CsRbH6CO6 (Pc)

CsRbH6CO6 was modelled from Cs2H6CO6 (P2/c) by replacing 50% of the Cs by Rb in an ordered pattern.

How was it computed?
r2SCAN: meta-GGA DFT (VASP), gave the structure
HSE06@PBE: hybrid DFT (GPAW), at the r2SCAN geometry
PBEsol: plane-wave DFT (Quantum ESPRESSO), relaxed for itself

Computing times, on virtual CPUs of a shared server
Method | k-points | One run
r2SCAN (VASP) | 3×3×2 | not given
r2SCAN (GPAW) | 3×3×2 | 19 min on 16 CPUs
PBEsol (Quantum ESPRESSO) | 3×3×2 | not given
TPSS (VASP) | 3×3×2 | not given
HSE06@PBE (GPAW) | 2×2×1 | 2.1 min on 8 CPUs
One run is the wall time to compute the 30-atom cell from scratch, at fixed geometry with those k-points, plus any analysis of its bands, orbitals and charges, which differs between methods.

The formation energy's elemental references include diamond-cubic C.

Where are the atoms?
Monoclinic, Pc (No. 7), with a = 6.391 Å, b = 6.707 Å, c = 8.596 Å, β = 90.7°
H 2a (0.126, 0.274, 0.239), 2a (0.276, 0.614, 0.343), 2a (0.262, 0.340, 0.021), 2a (0.739, 0.337, 0.473), 2a (0.725, 0.606, 0.150), 2a (0.884, 0.270, 0.268)
C 2a (0.495, 0.333, 0.248)
O 2a (0.008, 0.182, 0.259), 2a (0.240, 0.721, 0.418), 2a (0.332, 0.440, 0.205), 2a (0.484, 0.145, 0.255), 2a (0.669, 0.427, 0.283), 2a (0.766, 0.715, 0.079)
Rb 2a (0.240, 0.140, 0.576)
Cs 2a (0.753, 0.153, 0.932)

What does the calculation predict?
Band gap (eV): r2SCAN gives 4.86, HSE06@PBE gives 6.10, PBEsol gives 4.36
Formation energy (eV/atom): r2SCAN gives −1.420, PBEsol gives −1.419
Volume per atom (Å³): r2SCAN gives 12.28, PBEsol gives 12.12
Harmonic-mean electron mass (m_e): r2SCAN gives 0.535, PBEsol gives 0.527

In r2SCAN the gap is indirect; the valence edge is mainly O p.

What is known of its stability?
At 0 K, the machine-learned potential MACE-MPA-0 finds no imaginary vibration at the zone centre.